Relaxed structures: SmTi2FeN

In SmTi2FeN at 3 GPa, every Sm atom was replaced by La or Lu. Each began in the structure of SmTi2FeN, and the atoms and the lattice relaxed at 3 GPa within its symmetry.

LaTi2FeN (P4/mmm), at 3 GPa, spin-polarized, relaxed in PBEsol (VASP):
{"group": "P4/mmm", "cell": {"a": 3.988, "c": 4.985}, "sites": [["Fe", "1a", 0, 0, 0], ["La", "1c", 0.5, 0.5, 0], ["N", "1d", 0.5, 0.5, 0.5], ["Ti", "2e", 0, 0.5, 0.5]]}

LuTi2FeN (P4/mmm), at 3 GPa, spin-polarized, relaxed in PBEsol (VASP):
{"group": "P4/mmm", "cell": {"a": 4.016, "c": 4.499}, "sites": [["Fe", "1a", 0, 0, 0], ["Lu", "1c", 0.5, 0.5, 0], ["N", "1d", 0.5, 0.5, 0.5], ["Ti", "2e", 0, 0.5, 0.5]]}

LuTi2FeN (P4/mmm), at 3 GPa, spin-polarized, relaxed in revTPSS (VASP):
{"group": "P4/mmm", "cell": {"a": 4.007, "c": 4.432}, "sites": [["Fe", "1a", 0, 0, 0], ["Lu", "1c", 0.5, 0.5, 0], ["N", "1d", 0.5, 0.5, 0.5], ["Ti", "2e", 0, 0.5, 0.5]]}
